Relaxed structures: BaCaNi

In BaCaNi, every Ni atom was replaced by Fe or Pd. Each began in the structure of BaCaNi, and the atoms and the lattice relaxed within its symmetry.

BaCaNi (P21/m), relaxed in r2SCAN (our DFT code):
{"group": "P2_1/m", "cell": {"a": 6.169, "b": 4.18, "c": 8.405, "beta": 100.4}, "sites": [["Ba", "2e", 0.2078, 0.75, 0.3162], ["Ca", "2e", 0.318, 0.75, 0.8633], ["Ni", "2e", 0.0971, 0.25, 0.0242]]}

BaCaNi (P21/m), relaxed in PBEsol (our DFT code):
{"group": "P2_1/m", "cell": {"a": 5.952, "b": 4.144, "c": 8.16, "beta": 100.1}, "sites": [["Ba", "2e", 0.205, 0.75, 0.3182], ["Ca", "2e", 0.3247, 0.75, 0.8615], ["Ni", "2e", 0.1075, 0.25, 0.0291]]}

BaCaNi (P21/m), relaxed in vdW-DF3-opt2 (Quantum ESPRESSO):
{"group": "P2_1/m", "cell": {"a": 5.873, "b": 4.19, "c": 8.208, "beta": 99.81}, "sites": [["Ba", "2e", 0.2061, 0.75, 0.3217], ["Ca", "2e", 0.3269, 0.75, 0.8626], ["Ni", "2e", 0.1141, 0.25, 0.0307]]}

BaCaNi (P21/m), relaxed in HISS (our DFT code):
{"group": "P2_1/m", "cell": {"a": 6.167, "b": 4.265, "c": 8.35, "beta": 100.14}, "sites": [["Ba", "2e", 0.2063, 0.75, 0.3128], ["Ca", "2e", 0.3152, 0.75, 0.865], ["Ni", "2e", 0.1105, 0.25, 0.0291]]}

BaCaNi (P21/m), relaxed in HSE06 (our DFT code):
{"group": "P2_1/m", "cell": {"a": 6.129, "b": 4.256, "c": 8.357, "beta": 100.12}, "sites": [["Ba", "2e", 0.2056, 0.75, 0.3133], ["Ca", "2e", 0.318, 0.75, 0.8647], ["Ni", "2e", 0.1096, 0.25, 0.0288]]}

BaCaFe (P21/m), spin-polarized, relaxed in PBEsol (our DFT code):
{"group": "P2_1/m", "cell": {"a": 6.168, "b": 3.992, "c": 8.376, "beta": 101.18}, "sites": [["Ba", "2e", 0.2076, 0.75, 0.326], ["Ca", "2e", 0.3234, 0.75, 0.8511], ["Fe", "2e", 0.0955, 0.25, 0.0274]]}

BaCaPd (P21/m), relaxed in PBEsol (our DFT code):
{"group": "P2_1/m", "cell": {"a": 5.879, "b": 4.469, "c": 8.21, "beta": 99.3}, "sites": [["Ba", "2e", 0.2073, 0.75, 0.3197], ["Ca", "2e", 0.3241, 0.75, 0.8671], ["Pd", "2e", 0.1512, 0.25, 0.0439]]}

BaCaPd (P21/m), relaxed in vdW-DF3-opt2 (Quantum ESPRESSO):
{"group": "P2_1/m", "cell": {"a": 5.852, "b": 4.518, "c": 8.234, "beta": 99.01}, "sites": [["Ba", "2e", 0.21, 0.75, 0.3242], ["Ca", "2e", 0.3217, 0.75, 0.867], ["Pd", "2e", 0.1576, 0.25, 0.0447]]}

BaCaPd (P21/m), relaxed in LDA (VASP):
{"group": "P2_1/m", "cell": {"a": 5.784, "b": 4.397, "c": 8.052, "beta": 99.35}, "sites": [["Ba", "2e", 0.2084, 0.75, 0.3225], ["Ca", "2e", 0.3237, 0.75, 0.8661], ["Pd", "2e", 0.1534, 0.25, 0.0456]]}

BaCaPd (P21/m), relaxed in HISS (our DFT code):
{"group": "P2_1/m", "cell": {"a": 6.018, "b": 4.607, "c": 8.5, "beta": 99.25}, "sites": [["Ba", "2e", 0.2091, 0.75, 0.3172], ["Ca", "2e", 0.3197, 0.75, 0.8704], ["Pd", "2e", 0.1532, 0.25, 0.0416]]}

BaCaPd (P21/m), relaxed in HSE06 (our DFT code):
{"group": "P2_1/m", "cell": {"a": 5.995, "b": 4.593, "c": 8.468, "beta": 99.27}, "sites": [["Ba", "2e", 0.2082, 0.75, 0.3167], ["Ca", "2e", 0.3213, 0.75, 0.8702], ["Pd", "2e", 0.1527, 0.25, 0.0418]]}

BaCaPd (P21/m), held on the lattice of BaCaNi, relaxed in r2SCAN (our DFT code):
{"group": "P2_1/m", "cell": {"a": 6.125, "b": 4.196, "c": 8.392, "beta": 100.37}, "sites": [["Ba", "2e", 0.2136, 0.75, 0.3264], ["Ca", "2e", 0.3229, 0.75, 0.863], ["Pd", "2e", 0.1535, 0.25, 0.0464]]}

BaCaPd (P21/m), held on the lattice of BaCaNi, relaxed in PBEsol (our DFT code):
{"group": "P2_1/m", "cell": {"a": 5.943, "b": 4.147, "c": 8.152, "beta": 100.11}, "sites": [["Ba", "2e", 0.2124, 0.75, 0.331], ["Ca", "2e", 0.3245, 0.75, 0.8592], ["Pd", "2e", 0.1541, 0.25, 0.0502]]}
